Relaxed structures: MoB2

Films of MoB2 with (10-11) faces were cut to different thicknesses. Each has the bulk's composition, and bare surfaces. The in-plane lattice was held at the bulk's, and all atoms relaxed.

The (10-11) surface of MoB2 (P6/mmm), 4.1 Å film, relaxed in r2SCAN (VASP):
6
Lattice="4.4929 0.0124 0 -1.0227 2.8414 0 0 0 15.727" pbc="T T F"
B 0.28 1.706 6.573
B 0.178 0.064 6.774
Mo 2.475 0.891 6.944
Mo 0.334 1.725 8.783
B 2.631 2.552 8.953
B 2.529 0.91 9.154

The (10-11) surface of MoB2 (P6/mmm), 4.1 Å film, relaxed in PBEsol (Quantum ESPRESSO):
6
Lattice="4.4537 -0.0011 0 -1.0223 2.8403 0 0 0 15.727" pbc="T T F"
B 0.27 1.701 6.564
B 0.172 0.062 6.866
Mo 2.444 0.88 6.957
Mo 0.333 1.724 8.77
B 2.605 2.542 8.861
B 2.507 0.902 9.163

The (10-11) surface of MoB2 (P6/mmm), 6.1 Å film, relaxed in r2SCAN (VASP):
9
Lattice="4.4929 0.0124 0 -1.0227 2.8414 0 0 0 17.7722" pbc="T T F"
B 0.392 1.746 6.559
B 0.292 0.105 6.906
Mo 2.584 0.93 6.992
B 2.684 2.571 8.556
Mo 0.375 1.74 8.886
B 2.559 0.921 9.216
Mo 2.659 2.562 10.78
B 1.481 0.533 10.866
B 0.358 1.734 11.213

The (10-11) surface of MoB2 (P6/mmm), 6.1 Å film, relaxed in PBEsol (Quantum ESPRESSO):
9
Lattice="4.4537 -0.0011 0 -1.0223 2.8403 0 0 0 17.7722" pbc="T T F"
B 0.382 1.742 6.567
B 0.282 0.101 6.938
Mo 2.549 0.918 6.999
B 2.653 2.559 8.554
Mo 0.367 1.736 8.886
B 2.534 0.912 9.218
B 1.474 0.53 10.834
Mo 2.637 2.553 10.773
B 0.351 1.731 11.205

The (10-11) surface of MoB2 (P6/mmm), 8.2 Å film, relaxed in r2SCAN (VASP):
12
Lattice="4.4929 0.0124 0 -1.0227 2.8414 0 0 0 19.8174" pbc="T T F"
B 0.467 1.773 6.517
B 0.384 0.138 6.629
Mo 2.704 0.973 7.01
B 2.748 2.594 8.551
Mo 0.444 1.765 8.932
B 2.672 0.962 9.222
B 1.534 0.552 10.595
Mo 2.74 2.591 10.885
B 0.437 1.762 11.266
Mo 1.503 0.541 12.807
B 3.823 1.376 13.188
B 2.717 2.583 13.3

The (10-11) surface of MoB2 (P6/mmm), 8.2 Å film, relaxed in PBEsol (Quantum ESPRESSO):
12
Lattice="4.4537 -0.0011 0 -1.0223 2.8403 0 0 0 19.8174" pbc="T T F"
B 0.441 1.763 6.545
B 0.344 0.124 6.796
Mo 2.625 0.945 7.029
B 2.719 2.583 8.548
Mo 0.428 1.758 8.933
B 2.644 0.952 9.228
B 1.522 0.548 10.59
Mo 2.715 2.581 10.884
B 0.425 1.757 11.269
Mo 1.54 0.554 12.788
B 3.822 1.376 13.021
B 2.703 2.577 13.273

The (10-11) surface of MoB2 (P6/mmm), 10.2 Å film, relaxed in r2SCAN (VASP):
15
Lattice="4.4929 0.0124 0 -1.0227 2.8414 0 0 0 21.8626" pbc="T T F"
B 0.508 1.788 6.533
B 0.419 0.151 6.66
Mo 2.732 0.983 7.015
B 2.802 2.613 8.547
Mo 0.486 1.78 8.957
B 2.722 0.98 9.201
B 1.595 0.574 10.573
Mo 2.809 2.616 10.931
B 0.553 1.804 11.29
B 3.919 1.411 12.662
Mo 1.662 0.598 12.906
B 2.817 2.619 13.315
Mo 3.909 1.407 14.848
B 1.729 2.227 15.203
B 1.64 0.59 15.33

The (10-11) surface of MoB2 (P6/mmm), 10.2 Å film, relaxed in PBEsol (Quantum ESPRESSO):
15
Lattice="4.4537 -0.0011 0 -1.0223 2.8403 0 0 0 21.8626" pbc="T T F"
B 0.488 1.78 6.561
B 0.39 0.141 6.781
Mo 2.674 0.963 7.036
B 2.772 2.602 8.551
Mo 0.475 1.775 8.959
B 2.696 0.97 9.214
B 1.583 0.57 10.575
Mo 2.777 2.604 10.931
B 0.539 1.798 11.287
B 3.88 1.397 12.648
Mo 1.647 0.593 12.904
B 2.781 2.605 13.311
Mo 3.901 1.404 14.826
B 1.732 2.227 15.081
B 1.634 0.588 15.301
